Hexagonal ZrFe3B2 from first principles

The starting structure is a calculated one, made by putting other elements into a structure from the Materials Project or the Crystallography Open Database and relaxing it with the learned potential PET-OMat.

How was it computed?
Structure relaxed by PBEsol in our DFT code. Also run on that structure: the hybrid HSE06 (our DFT code) and r2SCAN (Quantum ESPRESSO). Relaxed separately: the machine-learned potential MACE-MPA-0.

Computing times, on virtual CPUs of a shared AMD EPYC server
Method | k-points | One run
PBEsol (our DFT code) | 9×9×13 | 39 s on 1 CPU
r2SCAN (Quantum ESPRESSO) | 9×9×13 | not given
MS-B86bl (VASP) | 9×9×13 | not given
HSE06 (our DFT code) | 7×7×11 | 39 s on 8 CPUs
RPA@PBEsol (VASP) | n/a | not given
MACE-MPA-0 | n/a | under 1 s on 1 CPU
PBEsol+DMFT (w2dynamics) | 14×10×10 | not given
One run is the wall time to compute the 6-atom cell from scratch, at fixed geometry with those k-points, plus any analysis of its bands, orbitals and charges, which differs between methods. The RPA's time for a cell covers about twenty starts of its program, on the primitive cell and several k-meshes, which count as one run. DMFT's k-points and times are for primitive cells, which can have fewer atoms, and one run covers its bands and all the iterations of its loop.

HSE06 tends to make a metal's bands too wide and its moments too large, so a GGA is often nearer to measurement. The density of states is a broadened average over interpolated bands, and can be 20% or more from the value at the Fermi level itself. Bulk ZrFe3B2 was computed with parallel spins. At its relaxed geometry under PBEsol, the lower of two antiparallel starts ends about 15 meV per magnetic atom higher, and no other order was tried.

What does the calculation predict?
Formation energy (eV/atom): PBEsol gives −0.542, MACE-MPA-0 gives −0.486
Spin moment per atom (μB): PBEsol gives 0.40, HSE06 gives 1.24, r2SCAN gives 0.73
Volume per atom (Å³): PBEsol gives 10.26, MACE-MPA-0 gives 10.67
Bulk modulus (GPa): MACE-MPA-0 gives 236
Density of states within 0.4 eV of E_F (states/eV per atom): PBEsol gives 0.84, HSE06 gives 0.41, r2SCAN gives 0.67

It has no band gap in PBEsol, and the states at the Fermi level are mainly Fe d. It has none in HSE06 either. Dynamical mean-field theory (PBEsol+DMFT in w2dynamics; U = 6.6 eV and J = 0.82 eV on Fe d) describes the paramagnet at 600 K. Such results depend on U and J. The paramagnet is a Fermi liquid. It has a mass enhancement of 1.6 and no large unscreened d moment.

What is known of its stability?
At 0 K, PBEsol finds no imaginary vibration at the zone centre. The RPA's numerical error is about 5 meV per atom in a crystal with a clear gap and 15 in one without (40 in a magnetic metal), or at times three times that, so it doesn't resolve smaller differences. Its formation energies count from magnetic elements whose own energies can be 0.1 to 0.2 eV per atom off. In RPA@PBEsol (VASP), at the PBEsol geometry and so with some strain energy, this crystal's formation energy from the elements is −0.392 eV/atom.

Where are the atoms?
The crystal is hexagonal, P6/mmm (No. 191), with a = 4.845 Å, c = 3.028 Å. Its sites are B 2c (1/3, 2/3, 0); Fe 3g (0, 1/2, 1/2); Zr 1a (0, 0, 0).